Hf3Sn2 (P4/mbm)

Hf3Sn2 was modelled from Hf3Si2 (P4/mbm) by replacing Si by Sn.

r2SCAN: meta-GGA DFT (our DFT code), gave the structure
HSE06: hybrid DFT (our DFT code), relaxed for itself
PBEsol: plane-wave DFT (our DFT code), relaxed for itself
SevenNet-l3i5: machine-learned potential, relaxed for itself

Computing times, on virtual CPUs of a shared AMD EPYC server
Method | k-points | One run
r2SCAN (our DFT code) | 5×5×9 | 77 s on 1 CPU
r2SCAN (VASP) | 5×5×9 | not given
PBEsol (our DFT code) | 5×5×9 | 54 s on 1 CPU
r2SCAN+SOC (our DFT code) | 5×5×9 | 2 min on 2 CPUs
MS-B86bl (VASP) | 5×5×9 | not given
HSE06 (our DFT code) | 5×5×9 | 58 s on 12 CPUs
SevenNet-l3i5 | n/a | under 1 s on 1 CPU
One run is the wall time to compute the 10-atom cell from scratch, at fixed geometry with those k-points, plus any analysis of its bands, orbitals and charges, which differs between methods.

HSE06 tends to make a metal's bands too wide and its moments too large, so a GGA is often nearer to measurement. The density of states is a broadened average over interpolated bands, and can be 20% or more from the value at the Fermi level itself.

Property | r2SCAN | HSE06 | PBEsol | SevenNet-l3i5
Formation energy (eV/atom) | −0.360 | −0.389 | −0.388 | −0.308
Volume per atom (Å³) | 22.01 | 22.05 | 21.50 | 22.18
Bulk modulus (GPa) | 121 | n/a | 123 | 118
Density of states at E_F (states/eV per atom) | 0.64 | 0.53 | 0.72 | n/a
Shear modulus (GPa) | 68 | n/a | 67 | 32
Debye temperature from elasticity (K) | 284 | n/a | 283 | 200
Highest phonon at Γ (cm⁻¹) | n/a | n/a | 221 | 212

It has no band gap in r2SCAN, and the states at the Fermi level are mainly Hf d. It has none in HSE06 either. Local-orbital optB88-vdW in the program CP2K disagrees on the formation energy, giving −0.168 eV/atom.

At 0 K, PBEsol finds no imaginary vibration at the zone centre.

data_Hf3Sn2
_symmetry_space_group_name_H-M 'P4/mbm'
_symmetry_Int_Tables_number 127
_cell_length_a 7.566
_cell_length_b 7.566
_cell_length_c 3.845
_cell_angle_alpha 90
_cell_angle_beta 90
_cell_angle_gamma 90
loop_
_atom_site_label
_atom_site_fract_x
_atom_site_fract_y
_atom_site_fract_z
Sn1 0.136 0.364 0
Hf1 0 0 0
Hf2 0.3337 0.1663 0.5